Relaxed structures: ZrNbN2

The amount of O in ZrNbN2 was varied, by putting it in place of one N atom (next to 2 Nb and 4 Zr) in cells of 32, 16 and 8 atoms. In each cell the atoms and the lattice relaxed.

O substituting for N (next to 2 Nb and 4 Zr) in ZrNbN2 (Pmma), 6.25% O, relaxed in PBEsol (Quantum ESPRESSO):
{"group": "C2/m", "cell": {"a": 10.584, "b": 12.2, "c": 7.617, "beta": 133.87}, "sites": [["N", "2d", 0, 0.5, 0.5], ["N", "4e", 0.25, 0.25, 0], ["N", "4g", 0, 0.1257, 0], ["N", "4g", 0, 0.3746, 0], ["N", "4h", 0, 0.2487, 0.5], ["N", "4i", 0.2488, 0, 0.998], ["N", "8j", 0.2491, 0.1244, 0.5005], ["Nb", "4i", 0.2013, 0.5, 0.2436], ["Nb", "4i", 0.2087, 0, 0.2509], ["Nb", "8j", 0.2092, 0.2506, 0.2515], ["O", "2c", 0, 0, 0.5], ["Zr", "8j", 0.041, 0.375, 0.7491], ["Zr", "8j", 0.0428, 0.1258, 0.7546]]}

O substituting for N (next to 2 Nb and 4 Zr) in ZrNbN2 (Pmma), 12.5% O, relaxed in PBEsol (Quantum ESPRESSO):
{"group": "C2/m", "cell": {"a": 10.576, "b": 6.089, "c": 7.619, "beta": 133.69}, "sites": [["N", "2c", 0, 0, 0.5], ["N", "4f", 0.25, 0.25, 0.5], ["N", "4g", 0, 0.25, 0], ["N", "4i", 0.2496, 0.5, 0.9975], ["Nb", "4i", 0.2024, 0, 0.2467], ["Nb", "4i", 0.2088, 0.5, 0.2513], ["O", "2d", 0, 0.5, 0.5], ["Zr", "8j", 0.0429, 0.2481, 0.7537]]}

O substituting for N (next to 2 Nb and 4 Zr) in ZrNbN2 (Pmma), 25% O, relaxed in PBEsol (Quantum ESPRESSO):
8
Lattice="0 3.036 0 0.0267 0 5.278 5.5492 0 0.0273" pbc="T T T"
N 0 0 0
O 2.775 0 0.014
Zr 1.353 1.518 0.889
Nb 4.184 0 1.831
N 0.013 1.518 2.639
N 2.788 1.518 2.653
Nb 1.392 0 3.474
Zr 4.223 1.518 4.416

O substituting for N (next to 2 Nb and 4 Zr) in ZrNbN2 (Pmma), 25% O, relaxed in r2SCAN (VASP):
8
Lattice="0 3.0535 0 0.0251 0 5.3046 5.6258 0 0.0255" pbc="T T T"
N 0 0 0
O 2.813 0 0.013
Zr 1.366 1.527 0.893
Nb 4.238 0 1.847
N 0.013 1.527 2.652
N 2.825 1.527 2.665
Nb 1.412 0 3.483
Zr 4.285 1.527 4.437
